Relaxed structures: SnSSe

In SnSSe, one S atom in 8 was replaced by Cl or Sb. All runs used one cell of 24 atoms, in which the atoms and the lattice relaxed.

SnSSe (P63mc), relaxed in LDA (GPAW):
{"group": "P6_3mc", "cell": {"a": 3.714, "c": 11.491}, "sites": [["S", "2b", "1/3", "2/3", 0.1262], ["Se", "2a", 0, 0, 0.3617], ["Sn", "2b", "1/3", "2/3", 0.5002]]}

SnSSe (P63mc), relaxed in HSE06+D3(BJ) (our DFT code):
{"group": "P6_3mc", "cell": {"a": 3.704, "c": 11.673}, "sites": [["S", "2b", "1/3", "2/3", 0.377], ["Se", "2a", 0, 0, 0.1352], ["Sn", "2b", "1/3", "2/3", 0.9997]]}

Cl substituting for S in SnSSe (P63mc), 1 in 8, relaxed in r2SCAN+D3(BJ) (our DFT code):
{"group": "P3m1", "cell": {"a": 7.531, "c": 12.121}, "sites": [["Cl", "1a", 0, 0, 0.6256], ["S", "1b", "1/3", "2/3", 0.1214], ["S", "3d", 0.3331, 0.1666, 0.1205], ["S", "3d", 0.5022, 0.0044, 0.6186], ["Se", "1c", "2/3", "1/3", 0.3568], ["Se", "1c", "2/3", "1/3", 0.8716], ["Se", "3d", 0.1658, 0.3315, 0.37], ["Se", "3d", 0.1673, 0.3347, 0.8712], ["Sn", "1a", 0, 0, 0.0011], ["Sn", "1b", "1/3", "2/3", 0.5024], ["Sn", "3d", 0.348, 0.174, 0.4929], ["Sn", "3d", 0.5001, 0.0002, 0.0021]]}

Cl substituting for S in SnSSe (P63mc), 1 in 8, relaxed in rVV10 (our DFT code):
{"group": "P3m1", "cell": {"a": 7.744, "c": 11.703}, "sites": [["Cl", "1a", 0, 0, 0.6329], ["S", "1b", "1/3", "2/3", 0.1294], ["S", "3d", 0.3313, 0.1657, 0.127], ["S", "3d", 0.5021, 0.0041, 0.6262], ["Se", "1c", "2/3", "1/3", 0.3492], ["Se", "1c", "2/3", "1/3", 0.8641], ["Se", "3d", 0.1658, 0.3315, 0.3629], ["Se", "3d", 0.1677, 0.3355, 0.8635], ["Sn", "1a", 0, 0, 0.0001], ["Sn", "1b", "1/3", "2/3", 0.5035], ["Sn", "3d", 0.3484, 0.1742, 0.4931], ["Sn", "3d", 0.5, 0.0001, 0.0025]]}

Sb substituting for S in SnSSe (P63mc), 1 in 8, relaxed in r2SCAN+D3(BJ) (our DFT code):
{"group": "P3m1", "cell": {"a": 7.522, "c": 12.293}, "sites": [["S", "1b", "1/3", "2/3", 0.1188], ["S", "3d", 0.0028, 0.5014, 0.6146], ["S", "3d", 0.3318, 0.1659, 0.1184], ["Sb", "1a", 0, 0, 0.6517], ["Se", "1c", "2/3", "1/3", 0.3686], ["Se", "1c", "2/3", "1/3", 0.8726], ["Se", "3d", 0.1682, 0.3365, 0.8719], ["Se", "3d", 0.1702, 0.3404, 0.3633], ["Sn", "1a", 0, 0, 0.9999], ["Sn", "1b", "1/3", "2/3", 0.4986], ["Sn", "3d", 0.3319, 0.1659, 0.4942], ["Sn", "3d", 0.5005, 0.001, 0.0026]]}

Sb substituting for S in SnSSe (P63mc), 1 in 8, relaxed in rVV10 (our DFT code) (doubtful: it relaxed to a cell whose proportions differ from the given one's by over 8%):
{"group": "P3m1", "cell": {"a": 7.797, "c": 11.584}, "sites": [["S", "1b", "1/3", "2/3", 0.1218], ["S", "3d", 0.0042, 0.5021, 0.6262], ["S", "3d", 0.3342, 0.1671, 0.1263], ["Sb", "1a", 0, 0, 0.6742], ["Se", "1c", "2/3", "1/3", 0.3621], ["Se", "1c", "2/3", "1/3", 0.8547], ["Se", "3d", 0.1635, 0.3271, 0.854], ["Se", "3d", 0.1681, 0.3362, 0.3579], ["Sn", "1a", 0, 0, 0.0051], ["Sn", "1b", "1/3", "2/3", 0.4994], ["Sn", "3d", 0.338, 0.169, 0.4995], ["Sn", "3d", 0.5036, 0.0072, 0.9987]]}

Sb substituting for S in SnSSe (P63mc), 1 in 8, relaxed in LDA (GPAW) (doubtful: it relaxed to a cell whose proportions differ from the given one's by over 8%):
{"group": "P3m1", "cell": {"a": 7.493, "c": 11.317}, "sites": [["S", "1b", "1/3", "2/3", 0.1278], ["S", "3d", 0.0003, 0.5001, 0.6263], ["S", "3d", 0.3319, 0.1659, 0.1277], ["Sb", "1a", 0, 0, 0.6728], ["Se", "1c", "2/3", "1/3", 0.3586], ["Se", "1c", "2/3", "1/3", 0.8578], ["Se", "3d", 0.1665, 0.3329, 0.8549], ["Se", "3d", 0.1703, 0.3407, 0.3552], ["Sn", "1a", 0, 0, 0.0021], ["Sn", "1b", "1/3", "2/3", 0.5018], ["Sn", "3d", 0.3352, 0.1676, 0.4963], ["Sn", "3d", 0.5023, 0.0046, 0.0009]]}

Sb substituting for S in SnSSe (P63mc), 1 in 8, relaxed in HSE06+D3(BJ) (VASP):
{"group": "P3m1", "cell": {"a": 7.431, "c": 11.793}, "sites": [["S", "1b", "1/3", "2/3", 0.1233], ["S", "3d", 0.0007, 0.5004, 0.6185], ["S", "3d", 0.3314, 0.1657, 0.1223], ["Sb", "1a", 0, 0, 0.6584], ["Se", "1c", "2/3", "1/3", 0.3642], ["Se", "1c", "2/3", "1/3", 0.8679], ["Se", "3d", 0.1689, 0.3379, 0.8667], ["Se", "3d", 0.17, 0.3399, 0.359], ["Sn", "1a", 0, 0, 0.9995], ["Sn", "1b", "1/3", "2/3", 0.4994], ["Sn", "3d", 0.3312, 0.1656, 0.4944], ["Sn", "3d", 0.5006, 0.0012, 0.0031]]}
